Crystal record: VCrIr2B2 (P-62m)

The starting structure is that of TiCrIr2B2 (P-62m), with Ti replaced by V.

VASP relaxed the atoms and the lattice in PBE, with PBE PAW potentials (B, V_pv, Cr_pv, Ir), a 520 eV cutoff, Gaussian smearing of 0.1 eV and 4×4×9 k-points along the computed cell's own vectors. The spins are collinear and spin–orbit coupling is left out, so no moment has an orbital part. An atom's moment is the part within a sphere round it, so the atoms' moments needn't add up to the cell's.

Computing times, on virtual CPUs of a shared Intel Xeon server
Method | k-points | Work | Runs | Total CPU time
PBE (VASP) | 4×4×9 | 1 cell of 18 atoms, relaxed | 5 | 3.2 h
A total includes any relaxation, mostly from another method's geometry, and further runs for band edges, spin states, other properties or references, whose cells and meshes can differ.

A machine-learned potential finds that the relaxed structure, once disturbed, distorts and gains about 9 meV per atom or more. The PBE formation energy is against the pure elements, each relaxed by the same method, and has no fitted corrections. In a test on known compounds, such values lay typically 0.05 eV per atom from measured enthalpies, and over 0.18 in one case of ten. It doesn't show whether the crystal is stable against other compounds.

The crystal is hexagonal (P-62m). Its 18-atom cell in POSCAR format:
VCrIr2B2
1.0
8.8945 0 0
-4.4472 7.7029 0
0 0 2.8544
B V Cr Ir
6 3 3 6
Direct
0 0 0.5
0 0.2011 0.5
0.2011 0 0.5
0.7989 0.7989 0.5
0.6667 0.3333 0
0.3333 0.6667 0
0 0.3889 0
0.3889 0 0
0.6111 0.6111 0
0.8283 0 0
0.1717 0.1717 0
0 0.8283 0
0.7026 0.1698 0.5
0.4673 0.2974 0.5
0.8302 0.5327 0.5
0.2974 0.4673 0.5
0.5327 0.8302 0.5
0.1698 0.7026 0.5

Spin moments in μB, in the same order of atoms:
PBE: 0.00 0.00 0.00 0.00 0.00 0.00 −0.06 −0.06 −0.06 0.08 0.08 0.08 0.00 0.00 0.00 0.00 0.00 0.00

Property | Method and value
Net spin moment of the 18-atom cell | PBE gives 0.05 μB
Formation energy | PBE gives −0.431 eV/atom
Volume | PBE gives 10.86 Å³ per atom

In PBE the state given has no atom with a moment of 0.1 μB or more, and no gap or one of under 0.1 eV. Its spins started with sizes of 2.5 μB on V and 3 μB on Cr. The crystal was first relaxed from a start with parallel spins, and two other patterns of signs were then tried at that geometry. Both ended with much the same moments as the first. An order that wasn't tried may lie lower. The relaxation kept the symmetry of the atoms and their starting spins. Any distortions of under 0.02 Å were then averaged out.